Relaxed structures: Sr2Ga3Al

In Sr2Ga3Al, every Ga atom was replaced by Si, Zn or Ge. Each began in the structure of Sr2Ga3Al, and the atoms and the lattice relaxed within its symmetry.

Sr2Ga3Al (P-6m2), relaxed in LDA (GPAW):
{"group": "P-6m2", "cell": {"a": 4.303, "c": 9.268}, "sites": [["Al", "1f", "2/3", "1/3", 0.5], ["Ga", "1c", "1/3", "2/3", 0], ["Ga", "1d", "1/3", "2/3", 0.5], ["Ga", "1e", "2/3", "1/3", 0], ["Sr", "2g", 0, 0, 0.2475]]}

Sr2Ga3Al (P-6m2), relaxed in r2SCAN-L (VASP):
{"group": "P-6m2", "cell": {"a": 4.335, "c": 9.547}, "sites": [["Al", "1f", "2/3", "1/3", 0.5], ["Ga", "1c", "1/3", "2/3", 0], ["Ga", "1d", "1/3", "2/3", 0.5], ["Ga", "1e", "2/3", "1/3", 0], ["Sr", "2g", 0, 0, 0.2483]]}

Sr2Ga3Al (P-6m2), relaxed in r2SCAN+SOC (our DFT code):
{"group": "P-6m2", "cell": {"a": 4.343, "c": 9.637}, "sites": [["Al", "1f", "2/3", "1/3", 0.5], ["Ga", "1c", "1/3", "2/3", 0], ["Ga", "1d", "1/3", "2/3", 0.5], ["Ga", "1e", "2/3", "1/3", 0], ["Sr", "2g", 0, 0, 0.2482]]}

Sr2Ga3Al (P-6m2), relaxed in HSE06 (our DFT code):
{"group": "P-6m2", "cell": {"a": 4.367, "c": 9.657}, "sites": [["Al", "1f", "2/3", "1/3", 0.5], ["Ga", "1c", "1/3", "2/3", 0], ["Ga", "1d", "1/3", "2/3", 0.5], ["Ga", "1e", "2/3", "1/3", 0], ["Sr", "2g", 0, 0, 0.2481]]}

Sr2Ga3Al (P-6m2), relaxed in HISS (our DFT code):
{"group": "P-6m2", "cell": {"a": 4.351, "c": 9.651}, "sites": [["Al", "1f", "2/3", "1/3", 0.5], ["Ga", "1c", "1/3", "2/3", 0], ["Ga", "1d", "1/3", "2/3", 0.5], ["Ga", "1e", "2/3", "1/3", 0], ["Sr", "2g", 0, 0, 0.2479]]}

Sr2Si3Al (P-6m2), relaxed in PBEsol (our DFT code):
{"group": "P-6m2", "cell": {"a": 4.188, "c": 9.126}, "sites": [["Al", "1f", "2/3", "1/3", 0.5], ["Si", "1c", "1/3", "2/3", 0], ["Si", "1d", "1/3", "2/3", 0.5], ["Si", "1e", "2/3", "1/3", 0], ["Sr", "2g", 0, 0, 0.2408]]}

Sr2Si3Al (P-6m2), relaxed in LDA (GPAW):
{"group": "P-6m2", "cell": {"a": 4.154, "c": 9.054}, "sites": [["Al", "1f", "2/3", "1/3", 0.5], ["Si", "1c", "1/3", "2/3", 0], ["Si", "1d", "1/3", "2/3", 0.5], ["Si", "1e", "2/3", "1/3", 0], ["Sr", "2g", 0, 0, 0.2415]]}

Sr2Si3Al (P-6m2), relaxed in r2SCAN-L (VASP):
{"group": "P-6m2", "cell": {"a": 4.193, "c": 9.321}, "sites": [["Al", "1f", "2/3", "1/3", 0.5], ["Si", "1c", "1/3", "2/3", 0], ["Si", "1d", "1/3", "2/3", 0.5], ["Si", "1e", "2/3", "1/3", 0], ["Sr", "2g", 0, 0, 0.2405]]}

Sr2Si3Al (P-6m2), relaxed in r2SCAN+SOC (our DFT code):
{"group": "P-6m2", "cell": {"a": 4.204, "c": 9.375}, "sites": [["Al", "1f", "2/3", "1/3", 0.5], ["Si", "1c", "1/3", "2/3", 0], ["Si", "1d", "1/3", "2/3", 0.5], ["Si", "1e", "2/3", "1/3", 0], ["Sr", "2g", 0, 0, 0.2402]]}

Sr2Si3Al (P-6m2), relaxed in HSE06 (our DFT code):
{"group": "P-6m2", "cell": {"a": 4.189, "c": 9.374}, "sites": [["Al", "1f", "2/3", "1/3", 0.5], ["Si", "1c", "1/3", "2/3", 0], ["Si", "1d", "1/3", "2/3", 0.5], ["Si", "1e", "2/3", "1/3", 0], ["Sr", "2g", 0, 0, 0.2408]]}

Sr2Si3Al (P-6m2), relaxed in HISS (our DFT code):
{"group": "P-6m2", "cell": {"a": 4.167, "c": 9.415}, "sites": [["Al", "1f", "2/3", "1/3", 0.5], ["Si", "1c", "1/3", "2/3", 0], ["Si", "1d", "1/3", "2/3", 0.5], ["Si", "1e", "2/3", "1/3", 0], ["Sr", "2g", 0, 0, 0.2411]]}

Sr2Zn3Al (P-6m2), relaxed in PBEsol (our DFT code):
{"group": "P-6m2", "cell": {"a": 4.537, "c": 8.224}, "sites": [["Al", "1f", "2/3", "1/3", 0.5], ["Sr", "2g", 0, 0, 0.2474], ["Zn", "1c", "1/3", "2/3", 0], ["Zn", "1d", "1/3", "2/3", 0.5], ["Zn", "1e", "2/3", "1/3", 0]]}

Sr2Zn3Al (P-6m2), relaxed in LDA (GPAW):
{"group": "P-6m2", "cell": {"a": 4.459, "c": 8.176}, "sites": [["Al", "1f", "2/3", "1/3", 0.5], ["Sr", "2g", 0, 0, 0.2452], ["Zn", "1c", "1/3", "2/3", 0], ["Zn", "1d", "1/3", "2/3", 0.5], ["Zn", "1e", "2/3", "1/3", 0]]}

Sr2Zn3Al (P-6m2), relaxed in r2SCAN+SOC (our DFT code):
{"group": "P-6m2", "cell": {"a": 4.568, "c": 8.434}, "sites": [["Al", "1f", "2/3", "1/3", 0.5], ["Sr", "2g", 0, 0, 0.2473], ["Zn", "1c", "1/3", "2/3", 0], ["Zn", "1d", "1/3", "2/3", 0.5], ["Zn", "1e", "2/3", "1/3", 0]]}

Sr2Zn3Al (P-6m2), relaxed in HSE06 (our DFT code):
{"group": "P-6m2", "cell": {"a": 4.556, "c": 8.877}, "sites": [["Al", "1f", "2/3", "1/3", 0.5], ["Sr", "2g", 0, 0, 0.2545], ["Zn", "1c", "1/3", "2/3", 0], ["Zn", "1d", "1/3", "2/3", 0.5], ["Zn", "1e", "2/3", "1/3", 0]]}

Sr2Zn3Al (P-6m2), relaxed in HISS (our DFT code):
{"group": "P-6m2", "cell": {"a": 4.546, "c": 8.893}, "sites": [["Al", "1f", "2/3", "1/3", 0.5], ["Sr", "2g", 0, 0, 0.2549], ["Zn", "1c", "1/3", "2/3", 0], ["Zn", "1d", "1/3", "2/3", 0.5], ["Zn", "1e", "2/3", "1/3", 0]]}

Sr2Ge3Al (P-6m2), relaxed in PBEsol (our DFT code):
{"group": "P-6m2", "cell": {"a": 4.352, "c": 9.036}, "sites": [["Al", "1f", "2/3", "1/3", 0.5], ["Ge", "1c", "1/3", "2/3", 0], ["Ge", "1d", "1/3", "2/3", 0.5], ["Ge", "1e", "2/3", "1/3", 0], ["Sr", "2g", 0, 0, 0.2401]]}

Sr2Ge3Al (P-6m2), relaxed in LDA (GPAW):
{"group": "P-6m2", "cell": {"a": 4.311, "c": 8.943}, "sites": [["Al", "1f", "2/3", "1/3", 0.5], ["Ge", "1c", "1/3", "2/3", 0], ["Ge", "1d", "1/3", "2/3", 0.5], ["Ge", "1e", "2/3", "1/3", 0], ["Sr", "2g", 0, 0, 0.2409]]}

Sr2Ge3Al (P-6m2), relaxed in r2SCAN-L (VASP):
{"group": "P-6m2", "cell": {"a": 4.368, "c": 9.219}, "sites": [["Al", "1f", "2/3", "1/3", 0.5], ["Ge", "1c", "1/3", "2/3", 0], ["Ge", "1d", "1/3", "2/3", 0.5], ["Ge", "1e", "2/3", "1/3", 0], ["Sr", "2g", 0, 0, 0.2397]]}

Sr2Ge3Al (P-6m2), relaxed in r2SCAN+SOC (our DFT code):
{"group": "P-6m2", "cell": {"a": 4.359, "c": 9.281}, "sites": [["Al", "1f", "2/3", "1/3", 0.5], ["Ge", "1c", "1/3", "2/3", 0], ["Ge", "1d", "1/3", "2/3", 0.5], ["Ge", "1e", "2/3", "1/3", 0], ["Sr", "2g", 0, 0, 0.2389]]}

Sr2Ge3Al (P-6m2), relaxed in HSE06 (our DFT code):
{"group": "P-6m2", "cell": {"a": 4.338, "c": 9.359}, "sites": [["Al", "1f", "2/3", "1/3", 0.5], ["Ge", "1c", "1/3", "2/3", 0], ["Ge", "1d", "1/3", "2/3", 0.5], ["Ge", "1e", "2/3", "1/3", 0], ["Sr", "2g", 0, 0, 0.2425]]}

Sr2Ge3Al (P-6m2), relaxed in HISS (our DFT code):
{"group": "P-6m2", "cell": {"a": 4.311, "c": 9.411}, "sites": [["Al", "1f", "2/3", "1/3", 0.5], ["Ge", "1c", "1/3", "2/3", 0], ["Ge", "1d", "1/3", "2/3", 0.5], ["Ge", "1e", "2/3", "1/3", 0], ["Sr", "2g", 0, 0, 0.2425]]}

Sr2Si3Al (P-6m2), held on the lattice of Sr2Ga3Al, relaxed in r2SCAN (our DFT code):
{"group": "P-6m2", "cell": {"a": 4.344, "c": 9.636}, "sites": [["Al", "1f", "2/3", "1/3", 0.5], ["Si", "1c", "1/3", "2/3", 0], ["Si", "1d", "1/3", "2/3", 0.5], ["Si", "1e", "2/3", "1/3", 0], ["Sr", "2g", 0, 0, 0.2364]]}

Sr2Si3Al (P-6m2), held on the lattice of Sr2Ga3Al, relaxed in PBEsol (our DFT code):
{"group": "P-6m2", "cell": {"a": 4.326, "c": 9.443}, "sites": [["Al", "1f", "2/3", "1/3", 0.5], ["Si", "1c", "1/3", "2/3", 0], ["Si", "1d", "1/3", "2/3", 0.5], ["Si", "1e", "2/3", "1/3", 0], ["Sr", "2g", 0, 0, 0.2373]]}

Sr2Si3Al (P-6m2), held on the lattice of Sr2Ga3Al, relaxed in LDA (GPAW):
{"group": "P-6m2", "cell": {"a": 4.303, "c": 9.268}, "sites": [["Al", "1f", "2/3", "1/3", 0.5], ["Si", "1c", "1/3", "2/3", 0], ["Si", "1d", "1/3", "2/3", 0.5], ["Si", "1e", "2/3", "1/3", 0], ["Sr", "2g", 0, 0, 0.2383]]}

Sr2Si3Al (P-6m2), held on the lattice of Sr2Ga3Al, relaxed in r2SCAN-L (VASP):
{"group": "P-6m2", "cell": {"a": 4.335, "c": 9.549}, "sites": [["Al", "1f", "2/3", "1/3", 0.5], ["Si", "1c", "1/3", "2/3", 0], ["Si", "1d", "1/3", "2/3", 0.5], ["Si", "1e", "2/3", "1/3", 0], ["Sr", "2g", 0, 0, 0.2367]]}

Sr2Si3Al (P-6m2), held on the lattice of Sr2Ga3Al, relaxed in r2SCAN+SOC (our DFT code):
{"group": "P-6m2", "cell": {"a": 4.342, "c": 9.639}, "sites": [["Al", "1f", "2/3", "1/3", 0.5], ["Si", "1c", "1/3", "2/3", 0], ["Si", "1d", "1/3", "2/3", 0.5], ["Si", "1e", "2/3", "1/3", 0], ["Sr", "2g", 0, 0, 0.2364]]}

Sr2Si3Al (P-6m2), held on the lattice of Sr2Ga3Al, relaxed in HSE06 (our DFT code):
{"group": "P-6m2", "cell": {"a": 4.367, "c": 9.658}, "sites": [["Al", "1f", "2/3", "1/3", 0.5], ["Si", "1c", "1/3", "2/3", 0], ["Si", "1d", "1/3", "2/3", 0.5], ["Si", "1e", "2/3", "1/3", 0], ["Sr", "2g", 0, 0, 0.2374]]}

Sr2Si3Al (P-6m2), held on the lattice of Sr2Ga3Al, relaxed in HISS (our DFT code):
{"group": "P-6m2", "cell": {"a": 4.351, "c": 9.652}, "sites": [["Al", "1f", "2/3", "1/3", 0.5], ["Si", "1c", "1/3", "2/3", 0], ["Si", "1d", "1/3", "2/3", 0.5], ["Si", "1e", "2/3", "1/3", 0], ["Sr", "2g", 0, 0, 0.2374]]}
